Relaxed structures: ScVSi2S2

One point defect at a time was put into ScVSi2S2: S vacancy (next to 4 Sc and 1 V); V vacancy; Si-on-V antisite. The perfect cell has 24 atoms. Its lattice was held, and the atoms relaxed.

A neutral S vacancy (next to 4 Sc and 1 V) in ScVSi2S2 (P4mm), 24-atom cell, spin-polarized, relaxed in PBE (VASP):
{"group": "I4mm", "cell": {"a": 6.903, "c": 15.553}, "sites": [["S", "2a", 0, 0, 0.0528], ["S", "4b", 0, 0.5, 0.0537], ["S", "8c", 0.2384, 0.2384, 0.4367], ["Sc", "8c", 0.2445, 0.2445, 0.1116], ["Si", "8d", 0, 0.2491, 0.7569], ["Si", "8d", 0, 0.2508, 0.257], ["V", "2a", 0, 0, 0.382], ["V", "2a", 0, 0, 0.8847], ["V", "4b", 0, 0.5, 0.3852]]}

A neutral V vacancy in ScVSi2S2 (P4mm), 24-atom cell, relaxed in PBE (VASP):
{"group": "I4mm", "cell": {"a": 6.903, "c": 15.553}, "sites": [["S", "2a", 0, 0, 0.0611], ["S", "2a", 0, 0, 0.5618], ["S", "4b", 0, 0.5, 0.0512], ["S", "8c", 0.2407, 0.2407, 0.9309], ["Sc", "8c", 0.2494, 0.2494, 0.6086], ["Si", "8d", 0, 0.2491, 0.2618], ["Si", "8d", 0, 0.2516, 0.7566], ["V", "2a", 0, 0, 0.8882], ["V", "4b", 0, 0.5, 0.3847]]}

A neutral Si-on-V antisite in ScVSi2S2 (P4mm), 24-atom cell, relaxed in PBE (VASP):
{"group": "I4mm", "cell": {"a": 6.903, "c": 15.553}, "sites": [["S", "2a", 0, 0, 0.0522], ["S", "2a", 0, 0, 0.5653], ["S", "4b", 0, 0.5, 0.0509], ["S", "8c", 0.2499, 0.2499, 0.9324], ["Sc", "8c", 0.2475, 0.2475, 0.1093], ["Si", "2a", 0, 0, 0.4064], ["Si", "8d", 0, 0.2511, 0.2574], ["Si", "8d", 0, 0.2513, 0.7564], ["V", "2a", 0, 0, 0.8857], ["V", "4b", 0, 0.5, 0.3832]]}
